Relaxed structures from a DFT study of La on Zr's site in HfZrO4 (Cmmm)

They can include metastable forms and reference structures, such as a clean host or a free molecule. Learned potentials proposed many of the starting structures, and made any amorphous part.

A periodic cell (Hf12LaO48Zr11, net moment 1 μB), relaxed in DD-RSH-CAM:
72
Lattice="6.855 -6.8707 0 -6.855 -6.8707 0 0 0 -9.7154" pbc="T T T"
O 1.303 -10.249 -9.701
Hf 3.403 -10.242 -9.711
O 2.127 -6.867 -9.701
O 1.303 -3.485 -9.701
Hf 3.403 -3.492 -9.711
O 0.006 -12.414 -8.118
Zr -0.029 -10.3 -8.094
O -3.489 -9.136 -8.104
O 3.435 -8.921 -8.09
O -0.099 -8.171 -8.091
La -3.086 -6.866 -8.085
Zr 3.441 -6.867 -8.063
O -0.1 -5.564 -8.091
O 3.434 -4.813 -8.09
O -3.49 -4.598 -8.104
Zr -0.029 -3.434 -8.094
O 0.006 -1.32 -8.117
O -1.35 -10.311 -6.47
O 1.298 -10.266 -6.48
Hf 3.395 -10.259 -6.471
Hf -6.805 -6.867 -6.468
O 2.142 -6.867 -6.46
O 4.785 -6.867 -6.473
O 1.298 -3.467 -6.481
Hf 3.395 -3.474 -6.471
O -1.35 -3.423 -6.47
O -4.789 -6.867 -6.36
Hf 0.078 -6.867 -6.43
O -1.938 -6.867 -6.147
Zr -0.021 -10.303 -4.851
O -3.456 -8.999 -4.865
Zr -3.481 -6.867 -4.855
O -3.456 -4.735 -4.865
Zr -0.021 -3.431 -4.851
O -0.023 -12.41 -4.843
O 3.429 -8.961 -4.822
O 0.101 -8.211 -4.836
Zr 3.496 -6.867 -4.847
O 0.101 -5.523 -4.837
O 3.429 -4.773 -4.822
O -0.023 -1.324 -4.843
O -2.038 -6.867 -3.284
Hf 0.057 -6.867 -3.251
O 2.133 -6.867 -3.263
O -1.347 -10.26 -3.225
O 1.314 -10.344 -3.237
Hf 3.403 -10.316 -3.24
Hf -6.837 -6.867 -3.226
O -4.758 -6.867 -3.23
O 4.778 -6.867 -3.213
O -1.347 -3.474 -3.225
O 1.314 -3.39 -3.237
Hf 3.403 -3.419 -3.24
Zr -3.293 -6.867 -1.753
Zr 3.39 -6.867 -1.651
O -0.018 -12.41 -1.597
Zr -0.003 -10.293 -1.618
O -3.479 -8.965 -1.582
O 3.41 -8.959 -1.648
O 0.105 -8.204 -1.646
O 0.105 -5.53 -1.646
O -3.479 -4.769 -1.582
O 3.41 -4.775 -1.647
Zr -0.003 -3.441 -1.618
O -0.018 -1.325 -1.597
O -1.924 -6.868 -0.319
O -4.842 -6.867 -0.186
O -1.349 -10.316 -0.008
Hf 0.081 -6.867 -0.032
O 4.709 -6.867 -0.016
Hf 6.686 -6.867 -0.004
O -1.349 -3.418 -0.008
